Relaxed structures: InGa4N5

One point defect at a time was put into InGa4N5: N vacancy (site 4 of 5); Ga vacancy (site 3 of 4). The perfect cell has 30 atoms. Its lattice was held, and the atoms relaxed.

InGa4N5 (Cm), relaxed in r2SCAN+D3(BJ):
{"group": "Cm", "cell": {"a": 10.745, "b": 3.231, "c": 7.948, "beta": 119.42}, "sites": [["Ga", "2a", 0.0038, 0, 0.0124], ["Ga", "2a", 0.0953, 0.5, 0.3953], ["Ga", "2a", 0.2063, 0, 0.8049], ["Ga", "2a", 0.2945, 0.5, 0.1886], ["In", "2a", 0.4014, 0, 0.6014], ["N", "2a", 0.1172, 0.5, 0.6543], ["N", "2a", 0.1965, 0, 0.0437], ["N", "2a", 0.2834, 0.5, 0.4227], ["N", "2a", 0.4062, 0, 0.8734], ["N", "2a", 0.4954, 0.5, 0.2532]]}

A neutral N vacancy (site 4 of 5) in InGa4N5 (Cm), 30-atom cell, relaxed in r2SCAN:
29
Lattice="5.3884 -4.8616 0.0014 5.3884 4.8616 0.0014 -3.9171 0 6.9428" pbc="T T T"
N 5.903 -3.242 0.899
N 5.903 0.001 0.899
N 5.911 3.241 0.872
Ga 2.408 -1.621 1.348
Ga 7.794 0.015 1.364
Ga 2.406 1.605 1.363
N 2.795 -3.235 2.398
N 2.795 -0.006 2.398
N 2.787 3.241 2.388
In 4.915 3.241 2.759
In 4.927 -3.058 2.852
In 4.927 -0.183 2.852
N 0.056 0.059 3.977
N 5.444 1.562 3.978
Ga 1.981 -3.25 4.175
Ga 1.981 0.009 4.175
Ga 2.066 3.241 4.185
N 2.47 -1.621 5.175
N -2.9 -0.002 5.18
N 2.488 1.623 5.181
Ga -0.964 0.001 5.616
Ga 4.425 1.619 5.617
Ga 4.355 -1.621 5.665
N -0.481 -1.621 6.615
N 4.906 -0.009 6.616
N -0.483 1.629 6.615
Ga 1.469 -1.621 6.88
Ga 6.863 0.002 6.879
Ga 1.475 1.618 6.878

A neutral N vacancy (site 4 of 5) in InGa4N5 (Cm), 30-atom cell, relaxed in PBEsol:
29
Lattice="5.3858 -4.8598 0.0012 5.3858 4.8598 0.0012 -3.9154 0 6.9383" pbc="T T T"
N 5.899 -3.24 0.904
N 5.899 0 0.904
N 5.908 3.24 0.874
Ga 2.409 -1.62 1.348
Ga 7.793 0.015 1.363
Ga 2.407 1.605 1.362
N 2.8 -3.233 2.396
N 2.8 -0.007 2.396
N 2.787 3.24 2.386
In 4.91 3.24 2.757
In 4.927 -3.058 2.852
In 4.927 -0.181 2.852
N 0.055 0.057 3.972
N 5.441 1.563 3.973
Ga 1.981 -3.248 4.171
Ga 1.981 0.008 4.171
Ga 2.06 3.24 4.18
N 2.469 -1.62 5.17
N -2.903 -0.003 5.177
N 2.483 1.623 5.178
Ga -0.966 -0.001 5.611
Ga 4.42 1.621 5.612
Ga 4.353 -1.62 5.656
N -0.48 -1.62 6.61
N 4.902 -0.009 6.608
N -0.483 1.629 6.607
Ga 1.468 -1.62 6.876
Ga 6.858 0.003 6.877
Ga 1.472 1.617 6.876

A neutral N vacancy (site 4 of 5) in InGa4N5 (Cm), 30-atom cell, relaxed in r2SCAN+D3(BJ):
29
Lattice="5.3727 -4.8468 0.0011 5.3727 4.8468 0.0011 -3.9059 0 6.9225" pbc="T T T"
N 5.886 -3.233 0.895
N 5.886 0.002 0.895
N 5.894 3.231 0.871
Ga 2.403 -1.616 1.345
Ga 7.772 0.015 1.359
Ga 2.399 1.601 1.358
N 2.788 -3.225 2.392
N 2.788 -0.006 2.392
N 2.774 3.231 2.385
In 4.915 -3.045 2.843
In 4.915 -0.187 2.843
In 4.895 3.231 2.753
N 0.055 0.061 3.965
N 5.427 1.555 3.966
Ga 1.976 -3.239 4.164
Ga 1.976 0.008 4.164
Ga 2.038 3.231 4.176
N 2.468 -1.616 5.159
N -2.892 -0.003 5.165
N 2.48 1.618 5.166
Ga 4.359 -1.616 5.634
Ga -0.963 0.001 5.6
Ga 4.409 1.614 5.601
N -0.479 -1.616 6.595
N 4.892 -0.008 6.598
N -0.481 1.624 6.597
Ga 1.467 -1.616 6.858
Ga 6.842 0.002 6.858
Ga 1.47 1.613 6.857

A neutral Ga vacancy (site 3 of 4) in InGa4N5 (Cm), 30-atom cell, spin-polarized, relaxed in r2SCAN:
29
Lattice="5.3884 -4.8616 0.0014 5.3884 4.8616 0.0014 -3.9171 0 6.9428" pbc="T T T"
N 5.678 -3.241 0.849
N 5.907 0.012 0.876
N 5.907 3.229 0.876
Ga 2.399 -1.633 1.348
Ga 7.788 0.012 1.349
N 2.787 -3.241 2.412
N 2.808 -0.183 2.509
N 2.808 3.424 2.509
In 4.919 -3.241 2.813
In 4.884 0.021 2.753
In 4.884 3.22 2.753
N 5.46 -1.6 4.018
N 0.072 -0.021 4.017
N 5.477 1.621 4.003
Ga 2.003 -3.241 4.203
Ga 1.983 -0.002 4.215
Ga 1.983 3.243 4.215
N 2.504 -1.625 5.208
N -2.884 0.005 5.206
N 2.534 1.621 5.174
Ga 4.401 -1.591 5.636
Ga -0.987 -0.029 5.634
Ga 4.442 1.621 5.62
N -0.36 1.621 6.418
N -0.484 -1.625 6.636
N 4.905 0.005 6.637
Ga 1.522 1.621 6.848
Ga 1.476 -1.59 6.856
Ga 6.865 -0.031 6.857

A neutral Ga vacancy (site 3 of 4) in InGa4N5 (Cm), 30-atom cell, spin-polarized, relaxed in PBEsol:
29
Lattice="5.3858 -4.8598 0.0012 5.3858 4.8598 0.0012 -3.9154 0 6.9383" pbc="T T T"
N 5.707 -3.24 0.851
N 5.902 0.012 0.876
N 5.902 3.228 0.876
Ga 2.398 -1.632 1.345
Ga 7.783 0.012 1.346
N 2.787 -3.24 2.411
N 2.812 -0.191 2.512
N 2.812 3.431 2.512
In 4.88 0.02 2.748
In 4.88 3.22 2.748
In 4.924 -3.24 2.791
N 5.456 -1.603 4.008
N 0.07 -0.017 4.007
N 5.472 1.62 3.995
Ga 2.003 -3.24 4.199
Ga 1.981 -0.002 4.214
Ga 1.981 3.242 4.214
N 2.501 -1.625 5.203
N -2.885 0.005 5.202
N 2.529 1.62 5.17
Ga 4.401 -1.606 5.635
Ga -0.985 -0.014 5.634
Ga 4.437 1.62 5.618
N -0.37 1.62 6.427
N -0.487 -1.623 6.628
N 4.899 0.003 6.629
Ga 1.502 1.62 6.843
Ga 1.477 -1.603 6.862
Ga 6.862 -0.017 6.863

A neutral Ga vacancy (site 3 of 4) in InGa4N5 (Cm), 30-atom cell, spin-polarized, relaxed in r2SCAN+D3(BJ):
29
Lattice="5.3727 -4.8468 0.0011 5.3727 4.8468 0.0011 -3.9059 0 6.9225" pbc="T T T"
N 5.68 -3.231 0.847
N 5.89 0.012 0.873
N 5.89 3.219 0.873
Ga 2.392 -1.626 1.343
Ga 7.765 0.011 1.344
N 2.78 -3.231 2.404
N 2.795 -0.171 2.494
N 2.795 3.402 2.494
In 4.867 0.022 2.743
In 4.867 3.21 2.743
In 4.908 -3.231 2.8
N 5.442 -1.595 4.008
N 0.069 -0.021 4.007
N 5.462 1.616 3.991
Ga 1.998 -3.231 4.189
Ga 1.975 0.001 4.202
Ga 1.975 3.231 4.202
N 2.497 -1.619 5.189
N -2.875 0.003 5.188
N 2.525 1.616 5.16
Ga 4.387 -1.587 5.623
Ga -0.986 -0.028 5.621
Ga 4.428 1.616 5.605
N -0.367 1.616 6.411
N -0.48 -1.622 6.618
N 4.892 0.006 6.619
Ga 1.475 -1.586 6.836
Ga 6.847 -0.029 6.837
Ga 1.513 1.616 6.829
